Relaxed structures: Mg2CdO3

Films of Mg2CdO3 with (10-10) faces were cut to different thicknesses. Each has the bulk's composition, and bare surfaces. Indices refer to the conventional cell of the ordered crystal (P-3m1). The in-plane lattice was held at the bulk's, and all atoms relaxed.

Mg2CdO3 (P-3m1), relaxed in PBE:
{"group": "P-3m1", "cell": {"a": 3.118, "c": 7.787}, "sites": [["Cd", "1a", 0, 0, 0], ["Mg", "2d", "1/3", "2/3", 0.6563], ["O", "1b", 0, 0, 0.5], ["O", "2d", "1/3", "2/3", 0.195]]}

The (10-10) surface of Mg2CdO3 (P-3m1), 5.4 Å film, relaxed in PBE:
12
Lattice="3.1181 0 0 0 7.7868 0 0 0 17.5005" pbc="T T F"
Mg 0 4.239 6.749
O 0 1.385 6.941
Cd 1.559 7.74 6.973
O 0 6.063 7.473
O 1.559 3.653 7.625
Mg 0 2.401 8.638
Mg 1.559 5.386 8.863
O 0 4.134 9.876
O 1.559 1.724 10.028
Cd 0 0.047 10.527
O 1.559 6.402 10.56
Mg 1.559 3.547 10.751

The (10-10) surface of Mg2CdO3 (P-3m1), 8.1 Å film, relaxed in PBE:
18
Lattice="3.1181 0 0 0 7.7868 0 0 0 20.2008" pbc="T T F"
O 0 1.315 6.607
Mg 0 4.728 6.881
Cd 1.559 7.768 7.08
O 1.559 3.829 7.496
O 0 6.224 8.102
Mg 0 2.413 8.271
O 1.559 1.479 9.325
Mg 1.559 5.081 9.259
Cd 0 0 10.1
O 0 3.893 10.1
Mg 1.559 2.706 10.942
O 1.559 6.307 10.876
Mg 0 5.374 11.929
O 0 1.563 12.099
O 1.559 3.957 12.705
Cd 1.559 0.019 13.121
Mg 0 3.058 13.32
O 0 6.472 13.593

The (10-10) surface of Mg2CdO3 (P-3m1), 10.8 Å film, relaxed in PBE:
24
Lattice="3.1181 0 0 0 7.7868 0 0 0 22.9011" pbc="T T F"
O 0 1.327 6.592
Mg 0 4.733 6.895
Cd 1.559 7.784 7.066
O 1.559 3.836 7.507
O 0 6.226 8.12
Mg 0 2.407 8.284
O 1.559 1.47 9.3
Mg 1.559 5.056 9.28
Cd 0 7.743 10.032
O 0 3.889 10.115
O 1.559 6.274 10.933
Mg 1.559 2.654 11.004
Mg 0 5.133 11.897
O 0 1.513 11.968
O 1.559 3.898 12.786
Cd 1.559 0.044 12.869
Mg 0 2.731 13.621
O 0 6.317 13.601
Mg 1.559 5.38 14.617
O 1.559 1.56 14.781
O 0 3.951 15.394
Cd 0 0.003 15.835
Mg 1.559 3.054 16.007
O 1.559 6.459 16.309
